Relaxed structures: Sc3AlN4

Films of Sc3AlN4 were cut with (001), (010) or (100) faces. Each has the bulk's composition, and bare surfaces. Indices refer to the conventional cell of the ordered crystal (Pmmn). On the cubic axes of the simpler crystal in which Al and Sc aren't told apart, (001) is of the type {110}, (010) is of the type {100} and (100) is of the type {110}. The in-plane lattice was held at the bulk's, and all atoms relaxed.

Sc3AlN4 (Pmmn), relaxed in HSE06 (VASP):
{"group": "Pmmn", "origin": 2, "cell": {"a": 3.095, "b": 4.449, "c": 12.373}, "sites": [["Al", "2a", 0.25, 0.25, 0.1855], ["N", "2b", 0.25, 0.75, 0.1845], ["N", "2b", 0.25, 0.75, 0.4374], ["N", "2b", 0.25, 0.75, 0.6985], ["N", "2b", 0.25, 0.75, 0.9295], ["Sc", "2a", 0.25, 0.25, 0.4342], ["Sc", "2a", 0.25, 0.25, 0.6927], ["Sc", "2a", 0.25, 0.25, 0.9381]]}

Sc3AlN4 (Pmmn), relaxed in PBEsol (GPAW):
{"group": "Pmmn", "origin": 2, "cell": {"a": 3.085, "b": 4.424, "c": 12.315}, "sites": [["Al", "2a", 0.25, 0.25, 0.1858], ["N", "2b", 0.25, 0.75, 0.1848], ["N", "2b", 0.25, 0.75, 0.4375], ["N", "2b", 0.25, 0.75, 0.6976], ["N", "2b", 0.25, 0.75, 0.9304], ["Sc", "2a", 0.25, 0.25, 0.4343], ["Sc", "2a", 0.25, 0.25, 0.6921], ["Sc", "2a", 0.25, 0.25, 0.9385]]}

The (001) surface of Sc3AlN4 (Pmmn), 12.3 Å film, relaxed in HSE06 (VASP):
16
Lattice="3.0949 0 0 0 4.4489 0 0 0 23.7981" pbc="T T F"
Sc 0 0 6.586
N 0 2.224 6.661
N 1.547 0 7.93
Al 1.547 2.224 7.869
N 0 2.224 9.496
Sc 0 0 9.562
N 1.547 0 11.088
Sc 1.547 2.224 11.051
Sc 0 0 12.748
N 0 2.224 12.71
Sc 1.547 2.224 14.236
N 1.547 0 14.302
Al 0 0 15.929
N 0 2.224 15.868
N 1.547 0 17.137
Sc 1.547 2.224 17.212

The (001) surface of Sc3AlN4 (Pmmn), 12.3 Å film, relaxed in PBEsol (GPAW):
16
Lattice="3.0847 0 0 0 4.4239 0 0 0 23.7981" pbc="T T F"
Sc 0 0 6.606
N 0 2.212 6.684
Al 1.542 2.212 7.91
N 1.542 0 7.959
N 0 2.212 9.517
Sc 0 0 9.579
N 1.542 0 11.092
Sc 1.542 2.212 11.06
Sc 0 0 12.738
N 0 2.212 12.706
Sc 1.542 2.212 14.219
N 1.542 0 14.281
N 0 2.212 15.839
Al 0 0 15.888
N 1.542 0 17.114
Sc 1.542 2.212 17.192

The (001) surface of Sc3AlN4 (Pmmn), 12.3 Å film, relaxed in r2SCAN (VASP):
16
Lattice="3.1014 0 0 0 4.4609 0 0 0 23.7981" pbc="T T F"
Sc 0 0 6.566
N 0 2.23 6.663
N 1.551 0 7.922
Al 1.551 2.23 7.864
N 0 2.23 9.485
Sc 0 0 9.555
Sc 1.551 2.23 11.048
N 1.551 0 11.086
Sc 0 0 12.75
N 0 2.23 12.712
Sc 1.551 2.23 14.243
N 1.551 0 14.313
Al 0 0 15.934
N 0 2.23 15.876
N 1.551 0 17.135
Sc 1.551 2.23 17.232

The (010) surface of Sc3AlN4 (Pmmn), 11.1 Å film, relaxed in HSE06 (VASP):
40
Lattice="12.3728 0 0 0 3.0949 0 0 0 21.8505" pbc="T T F"
Sc 5.334 0 6.486
Sc 8.54 0 6.49
Sc 11.668 0 6.504
N 0.9 1.547 6.543
N 3.717 1.547 6.533
N 6.935 1.547 6.474
N 10.1 1.547 6.518
Al 2.306 0 6.713
Al 10.074 1.547 8.613
N 5.413 0 8.682
N 8.632 0 8.661
N 11.506 0 8.679
Sc 0.754 1.547 8.737
Sc 3.823 1.547 8.728
Sc 6.997 1.547 8.673
N 2.289 0 8.764
Al 2.298 0 10.925
Sc 5.393 0 10.925
Sc 8.573 0 10.925
Sc 11.573 0 10.925
N 0.853 1.547 10.925
N 3.754 1.547 10.925
N 6.965 1.547 10.925
N 10.078 1.547 10.925
N 2.289 0 13.087
Sc 0.754 1.547 13.114
Sc 3.823 1.547 13.122
N 5.413 0 13.169
N 8.632 0 13.19
N 11.506 0 13.172
Sc 6.997 1.547 13.178
Al 10.074 1.547 13.238
Al 2.306 0 15.137
Sc 11.668 0 15.347
N 0.9 1.547 15.308
N 3.717 1.547 15.317
N 10.1 1.547 15.333
Sc 5.334 0 15.364
Sc 8.54 0 15.361
N 6.935 1.547 15.376

The (010) surface of Sc3AlN4 (Pmmn), 11.1 Å film, relaxed in PBEsol (GPAW):
40
Lattice="12.3155 0 0 0 3.0847 0 0 0 21.8505" pbc="T T F"
Sc 5.315 0 6.514
Sc 8.501 0 6.519
Sc 11.611 0 6.525
N 6.904 1.542 6.51
N 10.05 1.542 6.543
N 0.886 1.542 6.561
N 3.708 1.542 6.553
Al 2.297 0 6.729
Al 10.025 1.542 8.643
N 5.386 0 8.692
N 8.583 0 8.679
N 11.464 0 8.692
Sc 0.748 1.542 8.746
Sc 3.809 1.542 8.74
Sc 6.962 1.542 8.688
N 2.28 0 8.782
Al 2.29 0 10.925
Sc 5.367 0 10.925
Sc 8.524 0 10.925
Sc 11.53 0 10.925
N 0.836 1.542 10.925
N 3.748 1.542 10.925
N 6.933 1.542 10.925
N 10.029 1.542 10.925
N 2.28 0 13.068
Sc 0.748 1.542 13.105
Sc 3.809 1.542 13.111
N 5.386 0 13.158
N 8.583 0 13.171
N 11.464 0 13.159
Sc 6.962 1.542 13.163
Al 10.025 1.542 13.208
Al 2.297 0 15.121
Sc 5.315 0 15.337
Sc 8.501 0 15.331
Sc 11.611 0 15.326
N 0.886 1.542 15.289
N 3.708 1.542 15.297
N 6.904 1.542 15.341
N 10.05 1.542 15.307

The (010) surface of Sc3AlN4 (Pmmn), 11.1 Å film, relaxed in r2SCAN (VASP):
40
Lattice="12.4076 0 0 0 3.1014 0 0 0 21.8505" pbc="T T F"
Sc 5.347 0 6.474
Sc 8.566 0 6.477
Sc 11.703 0 6.491
N 0.907 1.551 6.536
N 3.72 1.551 6.527
N 6.953 1.551 6.467
N 10.129 1.551 6.515
Al 2.312 0 6.707
Al 10.102 1.551 8.607
N 5.429 0 8.676
N 8.664 0 8.655
N 11.533 0 8.673
Sc 0.754 1.551 8.732
Sc 3.834 1.551 8.725
Sc 7.018 1.551 8.666
N 2.294 0 8.759
Al 2.304 0 10.925
Sc 5.409 0 10.925
Sc 8.597 0 10.925
Sc 11.608 0 10.925
N 0.861 1.551 10.925
N 3.757 1.551 10.925
N 6.985 1.551 10.925
N 10.107 1.551 10.925
N 2.294 0 13.092
Sc 0.754 1.551 13.118
Sc 3.834 1.551 13.125
N 5.429 0 13.174
N 8.664 0 13.195
N 11.533 0 13.177
Sc 7.018 1.551 13.184
Al 10.102 1.551 13.243
Al 2.312 0 15.144
N 0.907 1.551 15.315
N 3.72 1.551 15.324
N 10.129 1.551 15.335
Sc 5.347 0 15.377
Sc 8.566 0 15.374
Sc 11.703 0 15.36
N 6.953 1.551 15.383
